Relaxed structures: AgNb3O8

In AgNb3O8, one O atom in 24 (site 7 of 8) was replaced by P, S or As. All runs used one cell of 36 atoms, in which the atoms and the lattice relaxed.

AgNb3O8 (Cm), relaxed in PBEsol:
{"group": "Cm", "cell": {"a": 13.026, "b": 3.824, "c": 7.244, "beta": 107.23}, "sites": [["Ag", "2a", 0.4899, 0.5, 0.9883], ["Nb", "2a", 0.1858, 0.5, 0.4662], ["Nb", "2a", 0.2515, 0.5, 0.02], ["Nb", "2a", 0.4806, 0.5, 0.4761], ["O", "2a", 0.0128, 0.5, 0.4397], ["O", "2a", 0.0239, 0, 0.732], ["O", "2a", 0.1398, 0, 0.4389], ["O", "2a", 0.1535, 0.5, 0.1648], ["O", "2a", 0.2142, 0.5, 0.7313], ["O", "2a", 0.2508, 0, 0.9908], ["O", "2a", 0.3302, 0.5, 0.4767], ["O", "2a", 0.3969, 0.5, 0.1754]]}

AgNb3O8 (Cm), relaxed in r2SCAN:
{"group": "Cm", "cell": {"a": 13.087, "b": 3.829, "c": 7.297, "beta": 107.48}, "sites": [["Ag", "2a", 0.0139, 0, 0.015], ["Nb", "2a", 0.1846, 0.5, 0.4676], ["Nb", "2a", 0.2508, 0.5, 0.0196], ["Nb", "2a", 0.4777, 0.5, 0.4749], ["O", "2a", 0.0109, 0.5, 0.4366], ["O", "2a", 0.0221, 0, 0.7263], ["O", "2a", 0.1384, 0, 0.4374], ["O", "2a", 0.1519, 0.5, 0.1636], ["O", "2a", 0.2153, 0.5, 0.73], ["O", "2a", 0.2431, 0, 0.9891], ["O", "2a", 0.3275, 0.5, 0.4721], ["O", "2a", 0.3941, 0.5, 0.1681]]}

P substituting for O (site 7 of 8) in AgNb3O8 (Cm), 1 in 24, spin-polarized, relaxed in PBEsol:
36
Lattice="1.9886 -3.869 -6.8653 -4.5454 1.9465 -6.9812 6.5134 5.7915 0.1093" pbc="T T T"
O 0.531 2.003 -11.961
O 3.588 4.026 -11.956
Nb 3.564 3.955 -10.195
Nb 0.621 -1.565 -10.053
Nb 0.334 1.96 -10.128
O 3.612 1.991 -10.134
O -1.236 -1.051 -10.046
O 1.346 0.349 -9.869
O 1.376 3.572 -9.896
O 2.636 5.768 -9.894
O 3.677 0.136 -8.031
O -3.088 1.908 -8.043
O 0.034 1.968 -8.023
O 3.746 3.685 -7.981
O 0.336 -1.496 -7.941
Ag 7.876 1.94 -7.096
Ag 1.868 3.04 -7.065
Nb 5.194 -0.043 -6.967
Nb -1.541 1.98 -6.995
O 5.636 1.881 -6.933
Nb 5.235 3.988 -6.918
O -1.647 3.859 -6.782
O -1.597 0.02 -6.706
Ag 2.037 0.108 -6.747
O 1.246 3.811 -5.153
O 1.016 0.032 -4.967
O -1.41 2.009 -4.993
O 5.245 3.672 -4.979
Nb 1.472 3.967 -3.416
O 3.236 3.221 -3.308
Nb 1.055 0.039 -3.198
O 3.037 0.068 -3.184
Nb 5.107 3.456 -3.134
O 0.674 2.021 -3.019
P 5.011 5.786 -2.478
O 4.727 3.376 -1.104

P substituting for O (site 7 of 8) in AgNb3O8 (Cm), 1 in 24, spin-polarized, relaxed in r2SCAN:
36
Lattice="2.0139 -3.8736 -6.9242 -4.5478 1.9338 -7.0165 6.5598 5.8047 0.0961" pbc="T T T"
O 0.576 1.977 -12.037
O 3.649 4.018 -12.03
Nb 3.631 3.958 -10.276
Nb 0.365 1.945 -10.215
O 3.669 1.989 -10.193
Nb 0.648 -1.567 -10.146
O -1.208 -1.056 -10.128
O 1.41 3.552 -9.953
O 2.69 5.757 -9.971
O 1.39 0.341 -9.926
O 3.757 0.14 -8.092
O -3.056 1.884 -8.1
O 0.038 1.933 -8.085
O 0.344 -1.509 -7.994
O 3.827 3.707 -8.042
Ag 7.957 1.932 -7.174
Ag 1.861 3.153 -7.151
Nb 5.262 -0.039 -7.032
O 5.689 1.877 -6.953
Nb -1.526 1.968 -7.046
Nb 5.301 3.991 -6.966
Ag 1.968 0.107 -6.899
O -1.622 3.844 -6.819
O -1.578 0.005 -6.71
O 1.265 3.842 -5.16
O 1.004 0.024 -5.008
O -1.388 2.018 -5.014
O 5.29 3.662 -5.004
Nb 1.508 3.967 -3.428
Nb 1.091 0.037 -3.254
O 3.274 3.202 -3.333
O 3.069 0.074 -3.241
Nb 5.143 3.452 -3.174
O 0.691 2.016 -3.042
P 5.075 5.794 -2.535
O 4.771 3.377 -1.111

S substituting for O (site 7 of 8) in AgNb3O8 (Cm), 1 in 24, relaxed in PBEsol:
36
Lattice="2.0469 -3.8547 -6.9792 -4.5559 1.9171 -7.0485 6.6043 5.7734 0.0801" pbc="T T T"
O 0.777 1.971 -12.116
O 3.4 3.729 -12.048
O -1.29 -1.685 -10.359
O -1.292 1.933 -10.442
Nb 0.55 -1.737 -10.304
Nb 0.573 1.92 -10.28
Nb 3.368 3.834 -10.281
O 1.214 0.08 -10.099
O 2.793 5.737 -10.127
O 2.876 1.92 -10.01
O 1.212 3.756 -10.037
O -2.757 1.882 -8.32
O 3.77 -0.015 -8.173
O 0.202 1.878 -8.229
O 3.788 3.855 -8.189
O 0.26 -1.548 -8.119
Nb 5.294 -0.069 -7.067
Nb -1.307 1.89 -7.143
Nb 5.321 3.873 -7.089
Ag 2.013 -0.246 -7.008
O 5.451 1.914 -7.033
Ag 2.045 4.41 -7.039
Ag 2.067 7.514 -6.992
O -1.53 0.006 -6.812
O -1.514 3.785 -6.808
O 1.162 -0.04 -5.11
O -1.233 1.876 -5.088
O 5.323 3.783 -5.068
O 1.338 3.994 -5.088
Nb 1.308 0.006 -3.352
O 3.264 3.626 -3.304
Nb 5.108 3.639 -3.268
Nb 1.319 3.862 -3.333
O 0.78 1.945 -3.157
S 5.518 5.762 -2.264
O 4.784 3.464 -1.079

S substituting for O (site 7 of 8) in AgNb3O8 (Cm), 1 in 24, relaxed in r2SCAN:
36
Lattice="2.0838 -3.8813 -7.0301 -4.5494 1.9183 -7.0672 6.6255 5.7909 0.0643" pbc="T T T"
O 0.823 1.959 -12.165
O 3.43 3.752 -12.113
O -1.25 1.948 -10.47
Nb 0.587 -1.719 -10.378
O -1.251 -1.608 -10.433
Nb 3.439 3.846 -10.357
Nb 0.603 1.921 -10.343
O 2.834 5.75 -10.168
O 1.273 0.09 -10.135
O 2.997 1.917 -10.092
O 1.272 3.741 -10.068
O -2.736 1.869 -8.33
O 0.289 -1.579 -8.175
O 3.844 0.008 -8.215
O 0.256 1.855 -8.237
O 3.87 3.83 -8.237
Nb -1.278 1.84 -7.176
Ag 1.932 -0.088 -7.134
Nb 5.352 -0.137 -7.123
O 5.55 1.906 -7.063
Nb 5.392 3.817 -7.141
Ag 2.056 4.271 -7.1
Ag 1.985 7.534 -7.083
O -1.469 -0.01 -6.829
O -1.492 3.789 -6.842
O 1.189 0.001 -5.102
O -1.231 1.911 -5.104
O 5.348 3.761 -5.099
O 1.322 3.965 -5.102
Nb 1.318 0.014 -3.354
O 3.287 3.551 -3.341
Nb 5.129 3.615 -3.309
Nb 1.352 3.878 -3.349
O 0.781 1.958 -3.131
S 5.502 5.778 -2.381
O 4.805 3.473 -1.096

As substituting for O (site 7 of 8) in AgNb3O8 (Cm), 1 in 24, spin-polarized, relaxed in PBEsol:
36
Lattice="2.2706 -3.8577 -6.9091 -4.6143 1.8524 -6.814 6.8238 5.6476 0.0072" pbc="T T T"
Ag -1.961 -1.745 -13.631
O 3.607 3.537 -12.045
O 0.751 1.991 -11.872
Nb 3.751 3.534 -10.275
O 5.613 3.092 -10.177
O -3.029 -0.19 -10.053
O -1.046 1.735 -10.053
Nb 0.578 -1.916 -10.022
O 3.028 1.661 -9.957
O 1.35 -0.067 -9.936
Nb 0.883 1.828 -9.935
O 1.598 3.738 -9.866
O 0.165 -1.496 -8.144
O 4.008 -0.054 -8.009
O 0.585 1.902 -7.976
O -2.528 2.317 -8.001
O 3.919 3.656 -8.04
O 5.891 1.968 -6.998
Nb 5.465 3.881 -7.05
Nb 5.56 0.096 -6.947
O -1.342 0.154 -6.853
Nb -1.07 2.049 -6.902
O -0.775 3.994 -6.81
Ag 2.468 0.189 -6.666
Ag 2.32 3.313 -6.735
O 5.186 3.759 -5.096
O 1.35 0.191 -4.985
O -1.524 2.043 -5.011
O 1.24 3.492 -4.987
Nb 1.679 -0.151 -3.257
Nb 4.919 3.269 -3.336
O 3.089 3.03 -3.23
Nb 1.155 3.497 -3.229
O 0.428 1.645 -2.953
As 5.946 5.357 -2.091
O 4.864 3.968 -1.427
